Relaxed structures: MoCdInF6

In MoCdInF6, every Mo atom was replaced by Cr or W. Each began in the structure of MoCdInF6, and the atoms and the lattice relaxed within its symmetry.

MoCdInF6 (P312), spin-polarized, relaxed in WC (GPAW):
{"group": "P312", "cell": {"a": 5.834, "c": 5.463}, "sites": [["Cd", "1a", 0, 0, 0], ["F", "6l", 0.3584, 0.0453, 0.1982], ["In", "1d", "1/3", "2/3", 0.5], ["Mo", "1e", "2/3", "1/3", 0]]}

MoCdInF6 (P312), spin-polarized, relaxed in MS-PBEl (VASP):
{"group": "P312", "cell": {"a": 5.924, "c": 5.766}, "sites": [["Cd", "1a", 0, 0, 0], ["F", "6l", 0.359, 0.0482, 0.1922], ["In", "1d", "1/3", "2/3", 0.5], ["Mo", "1e", "2/3", "1/3", 0]]}

MoCdInF6 (P312), spin-polarized, relaxed in vdW-DF-cx (SIESTA):
{"group": "P312", "cell": {"a": 5.942, "c": 5.218}, "sites": [["Cd", "1a", 0, 0, 0], ["F", "6l", 0.3597, 0.0509, 0.2084], ["In", "1d", "1/3", "2/3", 0.5], ["Mo", "1e", "2/3", "1/3", 0]]}

CrCdInF6 (P312), spin-polarized, relaxed in PBEsol (our DFT code) (doubtful: two programs disagree under PBEsol):
{"group": "P312", "cell": {"a": 5.613, "c": 5.586}, "sites": [["Cd", "1a", 0, 0, 0], ["Cr", "1e", "2/3", "1/3", 0], ["F", "6l", 0.3763, 0.0596, 0.1923], ["In", "1d", "1/3", "2/3", 0.5]]}

CrCdInF6 (P312), spin-polarized, relaxed in MS-PBEl (VASP):
{"group": "P312", "cell": {"a": 5.712, "c": 5.838}, "sites": [["Cd", "1a", 0, 0, 0], ["Cr", "1e", "2/3", "1/3", 0], ["F", "6l", 0.3769, 0.0619, 0.1865], ["In", "1d", "1/3", "2/3", 0.5]]}

CrCdInF6 (P312), spin-polarized, relaxed in HSE06 (our DFT code):
{"group": "P312", "cell": {"a": 5.649, "c": 5.839}, "sites": [["Cd", "1a", 0, 0, 0], ["Cr", "1e", "2/3", "1/3", 0], ["F", "6l", 0.3764, 0.0619, 0.1838], ["In", "1d", "1/3", "2/3", 0.5]]}

WCdInF6 (P312), unstable to distortion according to a learned potential, relaxed in PBEsol (our DFT code) (doubtful: two programs disagree under PBEsol):
{"group": "P312", "cell": {"a": 6.801, "c": 4.667}, "sites": [["Cd", "1a", 0, 0, 0], ["F", "6l", 0.4402, 0.0966, 0.2283], ["In", "1d", "1/3", "2/3", 0.5], ["W", "1e", "2/3", "1/3", 0]]}

WCdInF6 (P312), unstable to distortion according to a learned potential, relaxed in WC (GPAW) (doubtful: the cells may be in different spin or electronic states, so their differences needn't come from the stated change):
{"group": "P312", "cell": {"a": 6.753, "c": 4.733}, "sites": [["Cd", "1a", 0, 0, 0], ["F", "6l", 0.4391, 0.0943, 0.2268], ["In", "1d", "1/3", "2/3", 0.5], ["W", "1e", "2/3", "1/3", 0]]}

WCdInF6 (P312), unstable to distortion according to a learned potential, relaxed in MS-PBEl (VASP) (doubtful: it relaxed to a cell whose proportions differ from the given one's by over 8%):
{"group": "P312", "cell": {"a": 7.072, "c": 5.034}, "sites": [["Cd", "1a", 0, 0, 0], ["F", "6l", 0.4511, 0.1033, 0.2175], ["In", "1d", "1/3", "2/3", 0.5], ["W", "1e", "2/3", "1/3", 0]]}

WCdInF6 (P312), unstable to distortion according to a learned potential, relaxed in HSE06 (our DFT code) (doubtful: the cells may be in different spin or electronic states, so their differences needn't come from the stated change):
{"group": "P312", "cell": {"a": 7.052, "c": 4.853}, "sites": [["Cd", "1a", 0, 0, 0], ["F", "6l", 0.4532, 0.0996, 0.2157], ["In", "1d", "1/3", "2/3", 0.5], ["W", "1e", "2/3", "1/3", 0]]}

WCdInF6 (P312), unstable to distortion according to a learned potential, relaxed in vdW-DF-cx (SIESTA) (doubtful: the cells may be in different spin or electronic states, so their differences needn't come from the stated change):
{"group": "P312", "cell": {"a": 6.771, "c": 4.534}, "sites": [["Cd", "1a", 0, 0, 0], ["F", "6l", 0.4332, 0.0933, 0.2337], ["In", "1d", "1/3", "2/3", 0.5], ["W", "1e", "2/3", "1/3", 0]]}

CrCdInF6 (P312), held on the lattice of MoCdInF6, spin-polarized, relaxed in r2SCAN (our DFT code) (doubtful: two programs disagree under PBEsol):
{"group": "P312", "cell": {"a": 5.85, "c": 5.516}, "sites": [["Cd", "1a", 0, 0, 0], ["Cr", "1e", "2/3", "1/3", 0], ["F", "6l", 0.3768, 0.0672, 0.1891], ["In", "1d", "1/3", "2/3", 0.5]]}

CrCdInF6 (P312), held on the lattice of MoCdInF6, spin-polarized, relaxed in PBEsol (our DFT code) (doubtful: two programs disagree under PBEsol):
{"group": "P312", "cell": {"a": 5.841, "c": 5.477}, "sites": [["Cd", "1a", 0, 0, 0], ["Cr", "1e", "2/3", "1/3", 0], ["F", "6l", 0.3775, 0.0665, 0.1895], ["In", "1d", "1/3", "2/3", 0.5]]}

CrCdInF6 (P312), held on the lattice of MoCdInF6, spin-polarized, relaxed in MS-PBEl (VASP):
{"group": "P312", "cell": {"a": 5.924, "c": 5.77}, "sites": [["Cd", "1a", 0, 0, 0], ["Cr", "1e", "2/3", "1/3", 0], ["F", "6l", 0.3781, 0.0692, 0.1838], ["In", "1d", "1/3", "2/3", 0.5]]}

CrCdInF6 (P312), held on the lattice of MoCdInF6, spin-polarized, relaxed in HSE06 (our DFT code):
{"group": "P312", "cell": {"a": 5.855, "c": 5.771}, "sites": [["Cd", "1a", 0, 0, 0], ["Cr", "1e", "2/3", "1/3", 0], ["F", "6l", 0.3775, 0.0691, 0.1813], ["In", "1d", "1/3", "2/3", 0.5]]}
